Relaxed structures: CuAlOSe

In CuAlOSe, every Cu atom was replaced by Ag or Au. Each began in the structure of CuAlOSe, and the atoms and the lattice relaxed within its symmetry.

CuAlOSe (R3m), unstable to distortion according to a learned potential, relaxed in PBE+D3(BJ) (Quantum ESPRESSO):
{"group": "R3m", "cell": {"a": 3.079, "c": 21.551}, "sites": [["Al", "3a", 0, 0, 0.518], ["Cu", "3a", 0, 0, 0.0109], ["O", "3a", 0, 0, 0.212], ["Se", "3a", 0, 0, 0.7591]]}

AgAlOSe (R3m), relaxed in PBE+D3(BJ) (Quantum ESPRESSO):
{"group": "R3m", "cell": {"a": 2.95, "c": 26.728}, "sites": [["Ag", "3a", 0, 0, 0.0071], ["Al", "3a", 0, 0, 0.4804], ["O", "3a", 0, 0, 0.7888], ["Se", "3a", 0, 0, 0.2237]]}
